Crystal record: Ta5VN6 (P-6)

The starting structure is that of TaN (P-62m), with 1/6 of the Ta replaced by V in one ordered arrangement.

VASP relaxed the cell in r2SCAN, with PBE PAW potentials (N, V_sv, Ta_pv), a 520 eV cutoff, Gaussian smearing of 0.1 eV. A copy was also relaxed with the machine-learned potential PET-MAD-S 1.6.

Computing times, on virtual CPUs of a shared Intel Xeon server
Method | k-points | One run
r2SCAN (VASP) | 8×8×6 | not given
r2SCAN (GPAW) | 8×8×6 | 6.9 min on 8 CPUs
rSCAN (VASP) | 8×8×6 | not given
PET-MAD-S 1.6 | n/a | under 1 s on 1 CPU
One run is the wall time to compute the 12-atom cell from scratch, at fixed geometry with those k-points, plus any analysis of its bands, orbitals and charges, which differs between methods.

The density of states is a broadened average over interpolated bands, and can be 20% or more from the value at the Fermi level itself. The k-mesh alone can make changes of about 3% in the density of states, so its trend here is hardly resolved.

The crystal is hexagonal (P-6). Its primitive cell in extended XYZ format, in Å:
12
Lattice="4.4792 0 -2.5861 -4.4792 0 -2.5861 0 5.7434 0" pbc="T T T"
N -1.221 4.289 -1.007
N -2.996 4.289 -3.14
N -0.262 4.289 -3.611
N -1.221 1.455 -1.007
N -2.996 1.455 -3.14
N -0.262 1.455 -3.611
V 0 2.872 0
Ta 1.493 4.318 -2.586
Ta 0 0 0
Ta -1.493 0 -2.586
Ta 1.493 1.425 -2.586
Ta -1.493 2.872 -2.586

At 0 K, PET-MAD-S 1.6 finds no imaginary vibration in a supercell of 48 atoms.

Method | Formation energy (eV/atom) | Volume per atom (Å³) | Bulk modulus (GPa) | Density of states within 0.4 eV of E_F (states/eV per atom)
r2SCAN | −1.327 | 11.09 | n/a | 0.15
PET-MAD-S 1.6 | −1.260 | 11.13 | 271 | n/a

It has no band gap in r2SCAN, and the states at the Fermi level are mainly V d and Ta d.